Relaxed structures: HgTiO3

In HgTiO3, every Hg atom was replaced by Mg, Zn or Cd. Each began in the structure of HgTiO3, and the atoms and the lattice relaxed within its symmetry.

CdTiO3 (R-3c), unstable to distortion according to a learned potential, relaxed in PBEsol (Quantum ESPRESSO):
{"group": "R-3c", "cell": {"a": 5.347, "c": 13.362}, "sites": [["Cd", "6a", 0, 0, 0.25], ["O", "18e", 0, 0.4114, 0.25], ["Ti", "6b", 0, 0, 0]]}
